Crystal record: Ag16SiGe (C2/m)

Ag16SiGe was modelled from Au8Ge (I4/mmm) by replacing Au by Ag, then replacing 50% of the Ge by Si in an ordered pattern.

How was it computed?
Our DFT code relaxed the cell in r2SCAN, with our DFT code's soft PAW datasets, plane waves to 500 eV, Gaussian smearing of 0.1 eV. A copy was also relaxed with PBEsol (our DFT code).

Computing times, on virtual CPUs of a shared AMD EPYC server
Method | k-points | One run
r2SCAN (our DFT code) | 5×5×4 | 88 s on 2 CPUs
r2SCAN (VASP) | 5×5×4 | not given
PBEsol (our DFT code) | 5×5×4 | 1.8 min on 1 CPU
r2SCAN (our DFT code, second run) | 5×5×4 | 55 s on 2 CPUs
HSE06 (our DFT code) | 5×5×4 | 85 s on 12 CPUs
HSE12s (our DFT code) | 5×5×4 | 1.8 min on 12 CPUs
One run is the wall time to compute the 18-atom cell from scratch, at fixed geometry with those k-points, plus any analysis of its bands, orbitals and charges, which differs between methods.

The density of states is a broadened average over interpolated bands, and can be 20% or more from the value at the Fermi level itself. The k-mesh alone can make changes of about 3% in the density of states, so its trend here is hardly resolved.

Where are the atoms?
The crystal is monoclinic (C2/m). Its primitive cell in POSCAR format:
Ag16SiGe
1.0
-4.3171 4.3154 -2.074
-4.3171 -4.3154 -2.074
0.0072 0 8.2808
Si Ge Ag
1 1 16
Direct
0 0 0
0 0 0.5
0.9992 0.3286 0.8347
0.0005 0.3323 0.3304
0.0008 0.6714 0.1653
0.9995 0.6677 0.6696
0.6714 0.0008 0.1653
0.6677 0.9995 0.6696
0.3323 0.0005 0.3304
0.3286 0.9992 0.8347
0.669 0.669 0.8349
0.6672 0.6672 0.3337
0.3328 0.3328 0.6663
0.331 0.331 0.1651
0.3317 0.6683 0
0.3324 0.6676 0.5
0.6683 0.3317 0
0.6676 0.3324 0.5

What does the calculation predict?
Property | Method and value
Formation energy (eV/atom) | r2SCAN gives 0.077, PBEsol gives 0.036
Volume per atom (Å³) | r2SCAN gives 17.13, PBEsol gives 16.54
Bulk modulus (GPa) | PBEsol gives 118
Density of states within 0.4 eV of E_F (states/eV per atom) | r2SCAN gives 0.25, PBEsol gives 0.26

It has no band gap in r2SCAN. It has none in HSE06 or HSE12s either. With 6×6×5 k-points in place of 5×5×4, r2SCAN gives a density of states within 0.4 eV of E_F of 0.28 states/eV per atom. The tight-binding model GFN1-xTB disagrees on the volume per atom, giving 18.46 Å³. The machine-learned potential PET-OMat-S disagrees on the bulk modulus, giving 87 GPa.

What is known of its stability?
At 0 K, PBEsol finds no imaginary vibration at the zone centre. In r2SCAN it is unstable against its elements.